Relaxed structures: Ag20FeCu11

A second Fe atom was put on Cu sites at different distances from the first, in Fe-doped Ag5Cu3. All runs used one cell of 32 atoms, in which the atoms and the lattice relaxed.

Ag20FeCu11 (I4mm), spin-polarized, relaxed in r2SCAN:
{"group": "I4mm", "cell": {"a": 5.74, "c": 29.466}, "sites": [["Ag", "2a", 0, 0, 0.108], ["Ag", "2a", 0, 0, 0.3687], ["Ag", "2a", 0, 0, 0.6092], ["Ag", "2a", 0, 0, 0.8692], ["Ag", "4b", 0, 0.5, 0.1085], ["Ag", "4b", 0, 0.5, 0.3689], ["Ag", "8c", 0.249, 0.249, 0.4397], ["Ag", "8c", 0.2495, 0.2495, 0.1795], ["Ag", "8c", 0.2497, 0.2497, 0.7982], ["Cu", "2a", 0, 0, 0.239], ["Cu", "2a", 0, 0, 0.5001], ["Cu", "2a", 0, 0, 0.7388], ["Cu", "4b", 0, 0.5, 0.0003], ["Cu", "4b", 0, 0.5, 0.2388], ["Cu", "8c", 0.2471, 0.2471, 0.5483], ["Fe", "2a", 0, 0, 0.0006]]}

Ag20FeCu11 (I4mm), spin-polarized, relaxed in PBEsol:
{"group": "I4mm", "cell": {"a": 5.69, "c": 29.097}, "sites": [["Ag", "2a", 0, 0, 0.1079], ["Ag", "2a", 0, 0, 0.3689], ["Ag", "2a", 0, 0, 0.6093], ["Ag", "2a", 0, 0, 0.8692], ["Ag", "4b", 0, 0.5, 0.1086], ["Ag", "4b", 0, 0.5, 0.3691], ["Ag", "8c", 0.2495, 0.2495, 0.1793], ["Ag", "8c", 0.2497, 0.2497, 0.4395], ["Ag", "8c", 0.2498, 0.2498, 0.7987], ["Cu", "2a", 0, 0, 0.2391], ["Cu", "2a", 0, 0, 0.4995], ["Cu", "2a", 0, 0, 0.7389], ["Cu", "4b", 0, 0.5, 0.239], ["Cu", "4b", 0, 0.5, 0.4998], ["Cu", "8c", 0.2473, 0.2473, 0.5483], ["Fe", "2a", 0, 0, 0.0009]]}

Ag10FeCu5 (Cm), close pair, spin-polarized, relaxed in r2SCAN:
{"group": "Cm", "cell": {"a": 8.131, "b": 8.152, "c": 15.211, "beta": 105.36}, "sites": [["Ag", "2a", 0.0697, 0.5, 0.6395], ["Ag", "2a", 0.0703, 0, 0.642], ["Ag", "2a", 0.1312, 0.5, 0.2624], ["Ag", "2a", 0.1315, 0, 0.2618], ["Ag", "2a", 0.3099, 0, 0.1194], ["Ag", "2a", 0.3124, 0.5, 0.122], ["Ag", "2a", 0.3895, 0, 0.7812], ["Ag", "2a", 0.3914, 0.5, 0.7839], ["Ag", "2a", 0.4515, 0.5, 0.4024], ["Ag", "2a", 0.4521, 0, 0.4045], ["Ag", "4b", 0.0602, 0.251, 0.1207], ["Ag", "4b", 0.1414, 0.2513, 0.7825], ["Ag", "4b", 0.202, 0.2497, 0.4036], ["Ag", "4b", 0.3203, 0.2508, 0.6408], ["Ag", "4b", 0.3811, 0.2486, 0.2621], ["Cu", "2a", 0.0034, 0.5, 0.001], ["Cu", "2a", 0.1981, 0.5, 0.9026], ["Cu", "2a", 0.259, 0, 0.5224], ["Cu", "2a", 0.2629, 0.5, 0.522], ["Cu", "4b", 0.0111, 0.2478, 0.5221], ["Cu", "4b", 0.25, 0.255, 0.0001], ["Cu", "4b", 0.4517, 0.2448, 0.9033], ["Fe", "2a", 0.0013, 0, 0.9948], ["Fe", "2a", 0.2003, 0, 0.9084]]}

Ag10FeCu5 (Cm), close pair, spin-polarized, relaxed in PBEsol:
{"group": "Cm", "cell": {"a": 8.022, "b": 8.043, "c": 15.128, "beta": 105.16}, "sites": [["Ag", "2a", 0.0698, 0.5, 0.6411], ["Ag", "2a", 0.0698, 0, 0.6417], ["Ag", "2a", 0.1315, 0.5, 0.262], ["Ag", "2a", 0.1321, 0, 0.2619], ["Ag", "2a", 0.3112, 0, 0.1205], ["Ag", "2a", 0.3135, 0.5, 0.1221], ["Ag", "2a", 0.3884, 0, 0.7815], ["Ag", "2a", 0.3906, 0.5, 0.7832], ["Ag", "2a", 0.4515, 0.5, 0.4022], ["Ag", "2a", 0.4515, 0, 0.4028], ["Ag", "4b", 0.0615, 0.2501, 0.1212], ["Ag", "4b", 0.1403, 0.2502, 0.7825], ["Ag", "4b", 0.2015, 0.2499, 0.4026], ["Ag", "4b", 0.32, 0.2506, 0.6415], ["Ag", "4b", 0.3816, 0.2495, 0.2619], ["Cu", "2a", 0.0027, 0.5, 0.0015], ["Cu", "2a", 0.199, 0.5, 0.9024], ["Cu", "2a", 0.2601, 0, 0.5221], ["Cu", "2a", 0.2612, 0.5, 0.5219], ["Cu", "4b", 0.0108, 0.2494, 0.522], ["Cu", "4b", 0.2512, 0.2543, 0.001], ["Cu", "4b", 0.4507, 0.2456, 0.9027], ["Fe", "2a", 0.0043, 0, 0.9944], ["Fe", "2a", 0.1976, 0, 0.9092]]}

Ag10FeCu5 (P4mm), middle pair, spin-polarized, relaxed in r2SCAN:
{"group": "P4mm", "cell": {"a": 4.075, "c": 14.665}, "sites": [["Ag", "1a", 0, 0, 0.2173], ["Ag", "1a", 0, 0, 0.7375], ["Ag", "1b", 0.5, 0.5, 0.2173], ["Ag", "1b", 0.5, 0.5, 0.7374], ["Ag", "2c", 0, 0.5, 0.3591], ["Ag", "2c", 0, 0.5, 0.596], ["Ag", "2c", 0, 0.5, 0.8789], ["Cu", "1a", 0, 0, 0.4776], ["Cu", "1b", 0.5, 0.5, 0.0006], ["Cu", "1b", 0.5, 0.5, 0.4775], ["Cu", "2c", 0, 0.5, 0.0971], ["Fe", "1a", 0, 0, 0.002]]}

Ag10FeCu5 (P4mm), middle pair, spin-polarized, relaxed in PBEsol:
{"group": "P4mm", "cell": {"a": 4.023, "c": 14.575}, "sites": [["Ag", "1a", 0, 0, 0.2623], ["Ag", "1a", 0, 0, 0.7826], ["Ag", "1b", 0.5, 0.5, 0.2623], ["Ag", "1b", 0.5, 0.5, 0.7824], ["Ag", "2c", 0, 0.5, 0.1216], ["Ag", "2c", 0, 0.5, 0.4029], ["Ag", "2c", 0, 0.5, 0.6414], ["Cu", "1a", 0, 0, 0.5221], ["Cu", "1b", 0.5, 0.5, 0.0006], ["Cu", "1b", 0.5, 0.5, 0.5223], ["Cu", "2c", 0, 0.5, 0.903], ["Fe", "1a", 0, 0, 0.9984]]}

Ag10FeCu5 (I4mm), far pair, spin-polarized, relaxed in r2SCAN:
{"group": "I4mm", "cell": {"a": 5.721, "c": 29.802}, "sites": [["Ag", "2a", 0, 0, 0.1079], ["Ag", "2a", 0, 0, 0.3689], ["Ag", "2a", 0, 0, 0.6084], ["Ag", "2a", 0, 0, 0.8698], ["Ag", "4b", 0, 0.5, 0.1081], ["Ag", "4b", 0, 0.5, 0.3694], ["Ag", "8c", 0.2484, 0.2484, 0.7989], ["Ag", "8c", 0.2487, 0.2487, 0.4399], ["Ag", "8c", 0.2492, 0.2492, 0.6788], ["Cu", "2a", 0, 0, 0.5002], ["Cu", "2a", 0, 0, 0.7388], ["Cu", "4b", 0, 0.5, 0.0003], ["Cu", "4b", 0, 0.5, 0.2388], ["Cu", "8c", 0.2479, 0.2479, 0.5482], ["Fe", "2a", 0, 0, 0.0003], ["Fe", "2a", 0, 0, 0.239]]}

Ag10FeCu5 (I4mm), far pair, spin-polarized, relaxed in PBEsol:
{"group": "I4mm", "cell": {"a": 5.663, "c": 29.451}, "sites": [["Ag", "2a", 0, 0, 0.1078], ["Ag", "2a", 0, 0, 0.369], ["Ag", "2a", 0, 0, 0.6088], ["Ag", "2a", 0, 0, 0.8697], ["Ag", "4b", 0, 0.5, 0.1084], ["Ag", "4b", 0, 0.5, 0.3694], ["Ag", "8c", 0.2489, 0.2489, 0.7992], ["Ag", "8c", 0.2495, 0.2495, 0.4395], ["Ag", "8c", 0.2497, 0.2497, 0.6788], ["Cu", "2a", 0, 0, 0.4994], ["Cu", "2a", 0, 0, 0.7389], ["Cu", "4b", 0, 0.5, 0.2389], ["Cu", "4b", 0, 0.5, 0.4998], ["Cu", "8c", 0.2477, 0.2477, 0.5483], ["Fe", "2a", 0, 0, 0.0008], ["Fe", "2a", 0, 0, 0.2391]]}
